Ba4SrCa3Te8 (R-3m)

This crystal was built from BaSrTe2 (R-3m) by replacing 75% of the Sr by Ca in an ordered pattern.

Method
We optimised the atoms and lattice with plane-wave r2SCAN in VASP, keeping the symmetry. We then ran the hybrid HSE06 (VASP) on the result. For comparison we relaxed it with PBEsol (VASP).

Computing times, on virtual CPUs of a shared Intel Xeon server
Method | k-points | One run
r2SCAN (VASP) | 3×3×3 | 6.8 min on 4 CPUs
PBEsol (VASP) | 3×3×3 | 6.1 min on 2 CPUs
r2SCAN+rVV10 (VASP) | 3×3×3 | 22 min on 1 CPU
TM (VASP) | 3×3×3 | 90 min on 1 CPU
HSE06 (VASP) | 2×2×2 | 3.4 min on 16 CPUs
One run is the wall time to compute the 16-atom cell from scratch, at fixed geometry with those k-points, plus any analysis of its bands, orbitals and charges, which differs between methods.

Spin-orbit coupling is left out of the properties listed below, though the crystal holds Te. A review of the runs doubts the harmonic-mean electron mass from PBEsol (VASP), r2SCAN (VASP), r2SCAN+rVV10 (VASP) and TM (VASP), as the result may have an error that comes from the set-up or the analysis.

Structure
The crystal is trigonal (R-3m). Its primitive cell in fractional coordinates:
a, b, c = 9.563, 9.563, 9.581 Å; α, β, γ = 119.94°, 119.94°, 60°
Ca 0.5 0 0.5
Ca 0.5 0.5 0.5
Ca 0 0 0.5
Sr 0 0.5 0.5
Te 0.2457 0.2375 0.7289
Te 0.2457 0.7457 0.7289
Te 0.7418 0.2418 0.7253
Te 0.7375 0.7457 0.7289
Te 0.7543 0.7625 0.2711
Te 0.7543 0.2543 0.2711
Te 0.2582 0.7582 0.2747
Te 0.2625 0.2543 0.2711
Ba 0 0 0
Ba 0 0.5 0
Ba 0.5 0 0
Ba 0.5 0.5 0

Properties
Property | r2SCAN | HSE06 | PBEsol
Band gap (eV) | 1.88 | 2.24 | 1.31
Formation energy (eV/atom) | −2.011 | n/a | −1.712
Volume per atom (Å³) | 38.76 | n/a | 36.98
Harmonic-mean electron mass (m_e) | 0.388 | n/a | 0.353
Harmonic-mean hole mass (m_e) | 0.40 | n/a | 0.33

In r2SCAN the gap is direct in this ordered cell; the valence edge is mainly Te p; the conduction edge is mainly Ba d and Ca d.

Stability
At 0 K, the machine-learned potential PET-MAD-S 1.6 finds no imaginary vibration at the zone centre. Its r2SCAN energy of mixing from BaSrTe2 and BaCaTe2 in the R-3m structure is +4 meV/atom.